Computed properties of LaMnTiSi2 (I-4m2)

This crystal was derived from LaMnTiGe2 (I-4m2) by replacing Ge by Si.

The geometry is from PBEsol (VASP, 500 eV cutoff) under symmetry constraints. Values from the machine-learned potential MACE-MPA-0 follow a separate relaxation.

Computing times, on virtual CPUs of a shared AMD EPYC server
Method | k-points | One run
PBEsol (VASP) | 9×9×9 | not given
r2SCAN (our DFT code) | 9×9×9 | 64 s on 1 CPU
MS-PBEl (VASP) | 9×9×9 | not given
MACE-MPA-0 | n/a | under 1 s on 1 CPU
PBEsol+DMFT (w2dynamics) | 10×10×10 | not given
One run is the wall time to compute the 5-atom cell from scratch, at fixed geometry with those k-points, plus any analysis of its bands, orbitals and charges, which differs between methods. DMFT's k-points and times are for primitive cells, which can have fewer atoms, and one run covers its bands and all the iterations of its loop.

The formation energy's elemental references include antiferromagnetic fcc Mn. The anisotropy is the energy with the spins across an axis, as a mean over such directions, less that with them along it. Here that axis is the crystal's main axis of symmetry. It is the spin-orbit part alone, with no dipolar or shape energy, for a perfectly ordered crystal at 0 K, from the magnetic force theorem on a finer k-mesh than the one listed (in the first method, 16×16×16). In tests on 17 metals, PBEsol gave the measured sign for 16, but came within a factor of two for only 10. Bulk LaMnTiSi2 was computed with parallel spins. At its relaxed geometry under PBEsol, one antiparallel start ends within 15 meV per magnetic atom, so the true order is left open.

data_LaMnTiSi2
_symmetry_space_group_name_H-M 'I-4m2'
_symmetry_Int_Tables_number 119
_cell_length_a 4.026
_cell_length_b 4.026
_cell_length_c 11.017
_cell_angle_alpha 90
_cell_angle_beta 90
_cell_angle_gamma 90
loop_
_atom_site_label
_atom_site_fract_x
_atom_site_fract_y
_atom_site_fract_z
Ti1 0 0.5 0.25
Mn1 0.5 0 0.25
Si1 0 0 0.3851
La1 0 0 0

Property | Method and value
Formation energy (eV/atom) | PBEsol gives −0.628, MACE-MPA-0 gives −0.631
Spin moment per atom (μB) | PBEsol gives 0.28
Volume per atom (Å³) | PBEsol gives 17.86, MACE-MPA-0 gives 18.55
Magnetocrystalline anisotropy (positive for an easy axis), in meV/atom | PBEsol gives 0.018

It has no band gap in PBEsol, and the states at the Fermi level are mainly Mn d and Ti d. The hybrid HSE06 in our DFT code has no result, as its electronic state failed the program's own checks. Dynamical mean-field theory (PBEsol+DMFT in w2dynamics; U = 6 eV and J = 0.76 eV on Mn d; U = 3.7 eV and J = 0.57 eV on Ti d; no 4f states) describes the paramagnet at 600 K. Such results depend on U and J. The paramagnet is a metal whose quasiparticles are damped, so its mass enhancement is rough. It has a mass enhancement of 3.3 and unscreened d moments of up to 1.9 μB.

At 0 K, LDA in our DFT code finds no imaginary vibration at the zone centre.